Relaxed structures: Ti4NbCN4

One point defect at a time was put into Ti4NbCN4: N vacancy (site 1 of 4); Ti vacancy (site 3 of 4); Nb vacancy. The perfect cell has 40 atoms. Its lattice was held, and the atoms relaxed.

A neutral N vacancy (site 1 of 4) in Ti4NbCN4 (R3m), 40-atom cell, relaxed in r2SCAN:
{"group": "R3m", "cell": {"a": 6.051, "c": 37.324}, "sites": [["C", "3a", 0, 0, 0.6984], ["C", "9b", 0.1678, 0.3355, 0.0319], ["N", "3a", 0, 0, 0.0953], ["N", "3a", 0, 0, 0.5018], ["N", "3a", 0, 0, 0.9013], ["N", "9b", 0.0007, 0.5004, 0.299], ["N", "9b", 0.0008, 0.5004, 0.9011], ["N", "9b", 0.002, 0.501, 0.0992], ["N", "9b", 0.0032, 0.5016, 0.5042], ["Nb", "3a", 0, 0, 0.8013], ["Nb", "9b", 0.0231, 0.5115, 0.8003], ["Ti", "3a", 0, 0, 0.2006], ["Ti", "3a", 0, 0, 0.3974], ["Ti", "3a", 0, 0, 0.601], ["Ti", "3a", 0, 0, 0.9991], ["Ti", "9b", 0.0021, 0.501, 0.2021], ["Ti", "9b", 0.0096, 0.5048, 0.5993], ["Ti", "9b", 0.1683, 0.3366, 0.7315], ["Ti", "9b", 0.1717, 0.3434, 0.3331]]}

A neutral N vacancy (site 1 of 4) in Ti4NbCN4 (R3m), 40-atom cell, relaxed in PBEsol:
{"group": "R3m", "cell": {"a": 6.014, "c": 37.014}, "sites": [["C", "3a", 0, 0, 0.8014], ["C", "9b", 0.002, 0.501, 0.8014], ["N", "3a", 0, 0, 0.4037], ["N", "3a", 0, 0, 0.5987], ["N", "3a", 0, 0, 0.9982], ["N", "9b", 0.167, 0.334, 0.5342], ["N", "9b", 0.1673, 0.3346, 0.9323], ["N", "9b", 0.1677, 0.3354, 0.7343], ["N", "9b", 0.1679, 0.3358, 0.3296], ["Nb", "3a", 0, 0, 0.6988], ["Nb", "9b", 0.175, 0.3499, 0.0329], ["Ti", "3a", 0, 0, 0.1025], ["Ti", "3a", 0, 0, 0.2992], ["Ti", "3a", 0, 0, 0.5011], ["Ti", "3a", 0, 0, 0.8991], ["Ti", "9b", 0.0031, 0.5015, 0.1016], ["Ti", "9b", 0.0104, 0.5052, 0.5002], ["Ti", "9b", 0.1675, 0.3349, 0.6314], ["Ti", "9b", 0.1719, 0.3438, 0.2341]]}

A neutral Ti vacancy (site 3 of 4) in Ti4NbCN4 (R3m), 40-atom cell, relaxed in r2SCAN:
{"group": "R3m", "cell": {"a": 6.051, "c": 37.324}, "sites": [["C", "3a", 0, 0, 0.6992], ["C", "9b", 0.1671, 0.3341, 0.0322], ["N", "3a", 0, 0, 0.0966], ["N", "3a", 0, 0, 0.2983], ["N", "3a", 0, 0, 0.5021], ["N", "3a", 0, 0, 0.9007], ["N", "9b", 0.0045, 0.5022, 0.0996], ["N", "9b", 0.0127, 0.5063, 0.503], ["N", "9b", 0.1677, 0.3354, 0.6319], ["N", "9b", 0.174, 0.348, 0.2352], ["Nb", "3a", 0, 0, 0.7983], ["Nb", "9b", 0.0256, 0.5128, 0.8023], ["Ti", "3a", 0, 0, 0.3995], ["Ti", "3a", 0, 0, 0.6014], ["Ti", "3a", 0, 0, 0.9988], ["Ti", "9b", 0.0016, 0.5008, 0.9994], ["Ti", "9b", 0.168, 0.3361, 0.7313], ["Ti", "9b", 0.1681, 0.3363, 0.5345], ["Ti", "9b", 0.1702, 0.3405, 0.9319]]}

A neutral Ti vacancy (site 3 of 4) in Ti4NbCN4 (R3m), 40-atom cell, relaxed in PBEsol:
{"group": "R3m", "cell": {"a": 6.014, "c": 37.014}, "sites": [["C", "3a", 0, 0, 0.8008], ["C", "9b", 0.0008, 0.5004, 0.8011], ["N", "3a", 0, 0, 0.2016], ["N", "3a", 0, 0, 0.4027], ["N", "3a", 0, 0, 0.5993], ["N", "3a", 0, 0, 0.9981], ["N", "9b", 0.002, 0.501, 0.2013], ["N", "9b", 0.013, 0.5065, 0.5984], ["N", "9b", 0.169, 0.3381, 0.734], ["N", "9b", 0.171, 0.342, 0.3305], ["Nb", "3a", 0, 0, 0.7012], ["Nb", "9b", 0.1766, 0.3532, 0.0312], ["Ti", "3a", 0, 0, 0.1006], ["Ti", "3a", 0, 0, 0.5013], ["Ti", "3a", 0, 0, 0.8986], ["Ti", "9b", 0.0022, 0.5011, 0.1017], ["Ti", "9b", 0.003, 0.5015, 0.2988], ["Ti", "9b", 0.0065, 0.5032, 0.9014], ["Ti", "9b", 0.1673, 0.3346, 0.8341]]}

A neutral Nb vacancy in Ti4NbCN4 (R3m), 40-atom cell, relaxed in r2SCAN:
{"group": "R3m", "cell": {"a": 6.051, "c": 37.324}, "sites": [["C", "3a", 0, 0, 0.6994], ["C", "9b", 0.0021, 0.501, 0.6994], ["N", "3a", 0, 0, 0.1004], ["N", "3a", 0, 0, 0.2988], ["N", "3a", 0, 0, 0.5047], ["N", "3a", 0, 0, 0.8998], ["N", "9b", 0.0073, 0.5037, 0.0984], ["N", "9b", 0.1668, 0.3337, 0.6322], ["N", "9b", 0.1669, 0.3337, 0.2339], ["N", "9b", 0.1722, 0.3444, 0.836], ["Nb", "9b", 0.1763, 0.3526, 0.1335], ["Ti", "3a", 0, 0, 0.0004], ["Ti", "3a", 0, 0, 0.2031], ["Ti", "3a", 0, 0, 0.3968], ["Ti", "3a", 0, 0, 0.5989], ["Ti", "9b", 0.006, 0.503, 0.4], ["Ti", "9b", 0.1668, 0.3336, 0.9336], ["Ti", "9b", 0.1674, 0.3347, 0.3329], ["Ti", "9b", 0.1685, 0.337, 0.5324]]}

A neutral Nb vacancy in Ti4NbCN4 (R3m), 40-atom cell, relaxed in PBEsol:
{"group": "R3m", "cell": {"a": 6.014, "c": 37.014}, "sites": [["C", "3a", 0, 0, 0.3007], ["C", "9b", 0.1676, 0.3353, 0.6339], ["N", "3a", 0, 0, 0.1001], ["N", "3a", 0, 0, 0.4961], ["N", "3a", 0, 0, 0.701], ["N", "3a", 0, 0, 0.8999], ["N", "9b", 0.0004, 0.5002, 0.701], ["N", "9b", 0.0006, 0.5003, 0.0995], ["N", "9b", 0.0089, 0.5044, 0.4977], ["N", "9b", 0.1697, 0.3395, 0.2346], ["Nb", "9b", 0.0138, 0.5069, 0.1997], ["Ti", "3a", 0, 0, 0.401], ["Ti", "3a", 0, 0, 0.6028], ["Ti", "3a", 0, 0, 0.797], ["Ti", "3a", 0, 0, 0.9999], ["Ti", "9b", 0.0007, 0.5003, 0.3999], ["Ti", "9b", 0.0012, 0.5006, 0.0005], ["Ti", "9b", 0.0026, 0.5013, 0.8006], ["Ti", "9b", 0.1696, 0.3392, 0.9333]]}
